Relaxed structures: InGaAs2

In InGaAs2, every In atom was replaced by Al or Sb. Each began in the structure of InGaAs2, and the atoms and the lattice relaxed within its symmetry.

InGaAs2 (Pm), relaxed in PBEsol (VASP):
{"group": "Pm", "cell": {"a": 9.901, "b": 4.138, "c": 9.924, "beta": 92.82}, "sites": [["As", "1a", 0.0291, 0, 0.3466], ["As", "1a", 0.0974, 0, 0.7851], ["As", "1a", 0.517, 0, 0.8532], ["As", "1a", 0.6164, 0, 0.2765], ["As", "1b", 0.2591, 0.5, 0.1048], ["As", "1b", 0.3531, 0.5, 0.4997], ["As", "1b", 0.7598, 0.5, 0.5946], ["As", "1b", 0.8616, 0.5, 0.0343], ["Ga", "1a", 0.8406, 0, 0.1725], ["Ga", "1b", 0.0798, 0.5, 0.9236], ["Ga", "1b", 0.165, 0.5, 0.3261], ["Ga", "1b", 0.5833, 0.5, 0.4113], ["In", "1a", 0.3276, 0, 0.6595], ["In", "1a", 0.4172, 0, 0.0898], ["In", "1a", 0.9166, 0, 0.5803], ["In", "1b", 0.6725, 0.5, 0.8382]]}

AlGaAs2 (Pm), relaxed in PBEsol (VASP):
{"group": "Pm", "cell": {"a": 9.552, "b": 4.004, "c": 9.552, "beta": 92.86}, "sites": [["Al", "1a", 0.0831, 0, 0.4161], ["Al", "1a", 0.5832, 0, 0.9162], ["Al", "1a", 0.6662, 0, 0.333], ["Al", "1b", 0.833, 0.5, 0.6663], ["As", "1a", 0.2702, 0, 0.6041], ["As", "1a", 0.3538, 0, 0.0211], ["As", "1a", 0.7709, 0, 0.1031], ["As", "1a", 0.8533, 0, 0.5202], ["As", "1b", 0.0209, 0.5, 0.8535], ["As", "1b", 0.1039, 0.5, 0.2705], ["As", "1b", 0.52, 0.5, 0.3537], ["As", "1b", 0.6034, 0.5, 0.7704], ["Ga", "1a", 0.1671, 0, 0.8343], ["Ga", "1b", 0.333, 0.5, 0.1668], ["Ga", "1b", 0.4163, 0.5, 0.5837], ["Ga", "1b", 0.9176, 0.5, 0.0831]]}
